Relaxed structures: BaYCuS3

In BaYCuS3, one Cu atom in 6 was replaced by Zn, Ag or Pb. All runs used one cell of 36 atoms, in which the atoms and the lattice relaxed.

BaYCuS3 (Cmcm), relaxed in r2SCAN+rVV10:
{"group": "Cmcm", "cell": {"a": 3.994, "b": 13.424, "c": 10.191}, "sites": [["Ba", "4c", 0, 0.2564, 0.25], ["Cu", "4c", 0, 0.4671, 0.75], ["S", "4c", 0, 0.0651, 0.75], ["S", "8f", 0, 0.3674, 0.5635], ["Y", "4a", 0, 0, 0]]}

BaYCuS3 (Cmcm), relaxed in HSE06:
{"group": "Cmcm", "cell": {"a": 4.019, "b": 13.519, "c": 10.229}, "sites": [["Ba", "4c", 0, 0.2547, 0.25], ["Cu", "4c", 0, 0.4692, 0.75], ["S", "4c", 0, 0.0675, 0.75], ["S", "8f", 0, 0.369, 0.5632], ["Y", "4a", 0, 0, 0]]}

BaYCuS3 (Cmcm), relaxed in HSE12s:
{"group": "Cmcm", "cell": {"a": 4.026, "b": 13.514, "c": 10.225}, "sites": [["Ba", "4c", 0, 0.2547, 0.25], ["Cu", "4c", 0, 0.4693, 0.75], ["S", "4c", 0, 0.0677, 0.75], ["S", "8f", 0, 0.3691, 0.5625], ["Y", "4a", 0, 0, 0]]}

Zn substituting for Cu in BaYCuS3 (Cmcm), 1 in 6, relaxed in r2SCAN:
{"group": "Amm2", "cell": {"a": 10.27, "b": 12.033, "c": 13.558}, "sites": [["Ba", "2a", 0, 0, 0.5841], ["Ba", "2b", 0.5, 0, 0.0805], ["Ba", "4d", 0, 0.1684, 0.0904], ["Ba", "4e", 0.5, 0.1655, 0.5782], ["Cu", "2b", 0.5, 0, 0.802], ["Cu", "4d", 0, 0.1651, 0.366], ["Cu", "4e", 0.5, 0.167, 0.3014], ["S", "2a", 0, 0, 0.2686], ["S", "2b", 0.5, 0, 0.3975], ["S", "4c", 0.1827, 0, 0.9636], ["S", "4c", 0.3147, 0, 0.7033], ["S", "4d", 0, 0.1659, 0.7694], ["S", "4e", 0.5, 0.1666, 0.8997], ["S", "8f", 0.185, 0.1671, 0.4648], ["S", "8f", 0.3154, 0.1662, 0.2011], ["Y", "4c", 0.2498, 0, 0.334], ["Y", "8f", 0.2548, 0.1705, 0.8322], ["Zn", "2a", 0, 0, 0.8635]]}

Zn substituting for Cu in BaYCuS3 (Cmcm), 1 in 6, relaxed in PBEsol:
{"group": "Amm2", "cell": {"a": 10.133, "b": 11.855, "c": 13.341}, "sites": [["Ba", "2a", 0, 0, 0.584], ["Ba", "2b", 0.5, 0, 0.0806], ["Ba", "4d", 0, 0.1681, 0.0898], ["Ba", "4e", 0.5, 0.1655, 0.5785], ["Cu", "2b", 0.5, 0, 0.8029], ["Cu", "4d", 0, 0.1654, 0.3652], ["Cu", "4e", 0.5, 0.1673, 0.3021], ["S", "2a", 0, 0, 0.2675], ["S", "2b", 0.5, 0, 0.3986], ["S", "4c", 0.1838, 0, 0.9655], ["S", "4c", 0.3147, 0, 0.7017], ["S", "4d", 0, 0.167, 0.768], ["S", "4e", 0.5, 0.1666, 0.9007], ["S", "8f", 0.1849, 0.167, 0.4665], ["S", "8f", 0.3155, 0.1661, 0.1995], ["Y", "4c", 0.2499, 0, 0.3339], ["Y", "8f", 0.2546, 0.1704, 0.8321], ["Zn", "2a", 0, 0, 0.8633]]}

Zn substituting for Cu in BaYCuS3 (Cmcm), 1 in 6, relaxed in r2SCAN+rVV10:
{"group": "Amm2", "cell": {"a": 10.217, "b": 11.983, "c": 13.453}, "sites": [["Ba", "2a", 0, 0, 0.5849], ["Ba", "2b", 0.5, 0, 0.0798], ["Ba", "4d", 0, 0.1684, 0.0909], ["Ba", "4e", 0.5, 0.1655, 0.5777], ["Cu", "2b", 0.5, 0, 0.8012], ["Cu", "4d", 0, 0.1653, 0.3668], ["Cu", "4e", 0.5, 0.1671, 0.3005], ["S", "2a", 0, 0, 0.2689], ["S", "2b", 0.5, 0, 0.3971], ["S", "4c", 0.1838, 0, 0.965], ["S", "4c", 0.3136, 0, 0.7019], ["S", "4d", 0, 0.1661, 0.7698], ["S", "4e", 0.5, 0.1666, 0.8993], ["S", "8f", 0.1859, 0.167, 0.4661], ["S", "8f", 0.3144, 0.1662, 0.1997], ["Y", "4c", 0.2498, 0, 0.3339], ["Y", "8f", 0.2546, 0.1704, 0.8321], ["Zn", "2a", 0, 0, 0.8646]]}

Zn substituting for Cu in BaYCuS3 (Cmcm), 1 in 6, relaxed in HSE06:
{"group": "Amm2", "cell": {"a": 10.26, "b": 12.044, "c": 13.561}, "sites": [["Ba", "2a", 0, 0, 0.582], ["Ba", "2b", 0.5, 0, 0.0825], ["Ba", "4d", 0, 0.1685, 0.0889], ["Ba", "4e", 0.5, 0.1655, 0.5799], ["Cu", "2b", 0.5, 0, 0.8036], ["Cu", "4d", 0, 0.1655, 0.3644], ["Cu", "4e", 0.5, 0.1667, 0.303], ["S", "2a", 0, 0, 0.2663], ["S", "2b", 0.5, 0, 0.3999], ["S", "4c", 0.1827, 0, 0.9627], ["S", "4c", 0.3137, 0, 0.7038], ["S", "4d", 0, 0.1652, 0.7671], ["S", "4e", 0.5, 0.1666, 0.902], ["S", "8f", 0.1859, 0.1671, 0.4643], ["S", "8f", 0.3144, 0.1662, 0.2016], ["Y", "4c", 0.2498, 0, 0.334], ["Y", "8f", 0.2549, 0.1704, 0.8323], ["Zn", "2a", 0, 0, 0.8616]]}

Ag substituting for Cu in BaYCuS3 (Cmcm), 1 in 6, relaxed in r2SCAN:
{"group": "Amm2", "cell": {"a": 10.258, "b": 12.097, "c": 13.561}, "sites": [["Ag", "2a", 0, 0, 0.8635], ["Ba", "2a", 0, 0, 0.5896], ["Ba", "2b", 0.5, 0, 0.0768], ["Ba", "4d", 0, 0.1643, 0.087], ["Ba", "4e", 0.5, 0.1668, 0.5779], ["Cu", "2b", 0.5, 0, 0.8012], ["Cu", "4d", 0, 0.1635, 0.3651], ["Cu", "4e", 0.5, 0.1656, 0.3021], ["S", "2a", 0, 0, 0.2673], ["S", "2b", 0.5, 0, 0.3997], ["S", "4c", 0.2004, 0, 0.9697], ["S", "4c", 0.3137, 0, 0.7034], ["S", "4d", 0, 0.1772, 0.7627], ["S", "4e", 0.5, 0.1676, 0.8983], ["S", "8f", 0.1851, 0.1664, 0.4645], ["S", "8f", 0.3153, 0.1664, 0.2029], ["Y", "4c", 0.2502, 0, 0.3333], ["Y", "8f", 0.2512, 0.1684, 0.8333]]}

Ag substituting for Cu in BaYCuS3 (Cmcm), 1 in 6, relaxed in PBEsol:
{"group": "Amm2", "cell": {"a": 10.119, "b": 11.918, "c": 13.343}, "sites": [["Ag", "2a", 0, 0, 0.8638], ["Ba", "2a", 0, 0, 0.5896], ["Ba", "2b", 0.5, 0, 0.077], ["Ba", "4d", 0, 0.1642, 0.0869], ["Ba", "4e", 0.5, 0.1668, 0.5779], ["Cu", "2b", 0.5, 0, 0.8021], ["Cu", "4d", 0, 0.1636, 0.3644], ["Cu", "4e", 0.5, 0.1658, 0.3028], ["S", "2a", 0, 0, 0.2661], ["S", "2b", 0.5, 0, 0.4007], ["S", "4c", 0.2002, 0, 0.9713], ["S", "4c", 0.3139, 0, 0.7016], ["S", "4d", 0, 0.1767, 0.7617], ["S", "4e", 0.5, 0.1673, 0.8995], ["S", "8f", 0.185, 0.1665, 0.466], ["S", "8f", 0.3153, 0.1664, 0.2012], ["Y", "4c", 0.2501, 0, 0.3333], ["Y", "8f", 0.251, 0.1682, 0.8332]]}

Ag substituting for Cu in BaYCuS3 (Cmcm), 1 in 6, relaxed in r2SCAN+rVV10:
{"group": "Amm2", "cell": {"a": 10.206, "b": 12.043, "c": 13.46}, "sites": [["Ag", "2a", 0, 0, 0.8643], ["Ba", "2a", 0, 0, 0.5902], ["Ba", "2b", 0.5, 0, 0.0766], ["Ba", "4d", 0, 0.1641, 0.0873], ["Ba", "4e", 0.5, 0.1668, 0.5775], ["Cu", "2b", 0.5, 0, 0.8005], ["Cu", "4d", 0, 0.1635, 0.366], ["Cu", "4e", 0.5, 0.1657, 0.3013], ["S", "2a", 0, 0, 0.2676], ["S", "2b", 0.5, 0, 0.3995], ["S", "4c", 0.2011, 0, 0.9708], ["S", "4c", 0.3128, 0, 0.7021], ["S", "4d", 0, 0.1772, 0.7629], ["S", "4e", 0.5, 0.1675, 0.8981], ["S", "8f", 0.186, 0.1665, 0.4658], ["S", "8f", 0.3144, 0.1664, 0.2016], ["Y", "4c", 0.2501, 0, 0.3334], ["Y", "8f", 0.251, 0.1683, 0.8333]]}

Ag substituting for Cu in BaYCuS3 (Cmcm), 1 in 6, relaxed in HSE06:
{"group": "Amm2", "cell": {"a": 10.246, "b": 12.111, "c": 13.557}, "sites": [["Ag", "2a", 0, 0, 0.8629], ["Ba", "2a", 0, 0, 0.5881], ["Ba", "2b", 0.5, 0, 0.0778], ["Ba", "4d", 0, 0.1647, 0.0864], ["Ba", "4e", 0.5, 0.1668, 0.5791], ["Cu", "2b", 0.5, 0, 0.8027], ["Cu", "4d", 0, 0.1639, 0.3639], ["Cu", "4e", 0.5, 0.1656, 0.3032], ["S", "2a", 0, 0, 0.2653], ["S", "2b", 0.5, 0, 0.4018], ["S", "4c", 0.2004, 0, 0.969], ["S", "4c", 0.3127, 0, 0.7036], ["S", "4d", 0, 0.1758, 0.761], ["S", "4e", 0.5, 0.1676, 0.9004], ["S", "8f", 0.1863, 0.1665, 0.464], ["S", "8f", 0.3141, 0.1664, 0.2031], ["Y", "4c", 0.2502, 0, 0.3333], ["Y", "8f", 0.2512, 0.1683, 0.8333]]}

Ag substituting for Cu in BaYCuS3 (Cmcm), 1 in 6, relaxed in HSE12s:
{"group": "Amm2", "cell": {"a": 10.242, "b": 12.13, "c": 13.551}, "sites": [["Ag", "2a", 0, 0, 0.8629], ["Ba", "2a", 0, 0, 0.5882], ["Ba", "2b", 0.5, 0, 0.0778], ["Ba", "4d", 0, 0.1648, 0.0866], ["Ba", "4e", 0.5, 0.1668, 0.579], ["Cu", "2b", 0.5, 0, 0.8028], ["Cu", "4d", 0, 0.164, 0.3639], ["Cu", "4e", 0.5, 0.1656, 0.3032], ["S", "2a", 0, 0, 0.2652], ["S", "2b", 0.5, 0, 0.4019], ["S", "4c", 0.2008, 0, 0.9688], ["S", "4c", 0.3119, 0, 0.7036], ["S", "4d", 0, 0.1754, 0.761], ["S", "4e", 0.5, 0.1676, 0.9005], ["S", "8f", 0.1871, 0.1665, 0.4639], ["S", "8f", 0.3133, 0.1664, 0.2032], ["Y", "4c", 0.2502, 0, 0.3333], ["Y", "8f", 0.2511, 0.1682, 0.8333]]}

Pb substituting for Cu in BaYCuS3 (Cmcm), 1 in 6, relaxed in r2SCAN:
{"group": "Amm2", "cell": {"a": 10.26, "b": 12.3, "c": 13.647}, "sites": [["Ba", "2a", 0, 0, 0.5841], ["Ba", "2b", 0.5, 0, 0.0788], ["Ba", "4d", 0, 0.162, 0.0837], ["Ba", "4e", 0.5, 0.1654, 0.5798], ["Cu", "2b", 0.5, 0, 0.8033], ["Cu", "4d", 0, 0.1555, 0.3674], ["Cu", "4e", 0.5, 0.1643, 0.3038], ["Pb", "2a", 0, 0, 0.8467], ["S", "2a", 0, 0, 0.2672], ["S", "2b", 0.5, 0, 0.4007], ["S", "4c", 0.2048, 0, 0.9719], ["S", "4c", 0.3115, 0, 0.7086], ["S", "4d", 0, 0.1987, 0.7593], ["S", "4e", 0.5, 0.1689, 0.8997], ["S", "8f", 0.1858, 0.165, 0.4652], ["S", "8f", 0.3178, 0.1644, 0.2033], ["Y", "4c", 0.2501, 0, 0.3343], ["Y", "8f", 0.2562, 0.1776, 0.8321]]}

Pb substituting for Cu in BaYCuS3 (Cmcm), 1 in 6, relaxed in PBEsol:
{"group": "Amm2", "cell": {"a": 10.121, "b": 12.108, "c": 13.435}, "sites": [["Ba", "2a", 0, 0, 0.5841], ["Ba", "2b", 0.5, 0, 0.0795], ["Ba", "4d", 0, 0.1616, 0.0825], ["Ba", "4e", 0.5, 0.1654, 0.58], ["Cu", "2b", 0.5, 0, 0.8048], ["Cu", "4d", 0, 0.1562, 0.3665], ["Cu", "4e", 0.5, 0.1651, 0.3049], ["Pb", "2a", 0, 0, 0.8484], ["S", "2a", 0, 0, 0.2656], ["S", "2b", 0.5, 0, 0.4017], ["S", "4c", 0.2078, 0, 0.9742], ["S", "4c", 0.312, 0, 0.7069], ["S", "4d", 0, 0.1981, 0.757], ["S", "4e", 0.5, 0.1684, 0.9011], ["S", "8f", 0.1855, 0.1651, 0.4665], ["S", "8f", 0.3178, 0.1645, 0.2018], ["Y", "4c", 0.25, 0, 0.3342], ["Y", "8f", 0.256, 0.177, 0.8321]]}

Pb substituting for Cu in BaYCuS3 (Cmcm), 1 in 6, relaxed in r2SCAN+rVV10:
{"group": "Amm2", "cell": {"a": 10.208, "b": 12.241, "c": 13.538}, "sites": [["Ba", "2a", 0, 0, 0.5856], ["Ba", "2b", 0.5, 0, 0.0786], ["Ba", "4d", 0, 0.1618, 0.0837], ["Ba", "4e", 0.5, 0.1654, 0.5793], ["Cu", "2b", 0.5, 0, 0.8028], ["Cu", "4d", 0, 0.1557, 0.3682], ["Cu", "4e", 0.5, 0.1646, 0.3031], ["Pb", "2a", 0, 0, 0.8484], ["S", "2a", 0, 0, 0.2672], ["S", "2b", 0.5, 0, 0.4004], ["S", "4c", 0.2067, 0, 0.9732], ["S", "4c", 0.3107, 0, 0.707], ["S", "4d", 0, 0.1983, 0.7592], ["S", "4e", 0.5, 0.1687, 0.8995], ["S", "8f", 0.1866, 0.1651, 0.4665], ["S", "8f", 0.3168, 0.1644, 0.2019], ["Y", "4c", 0.25, 0, 0.3343], ["Y", "8f", 0.2558, 0.1772, 0.8321]]}
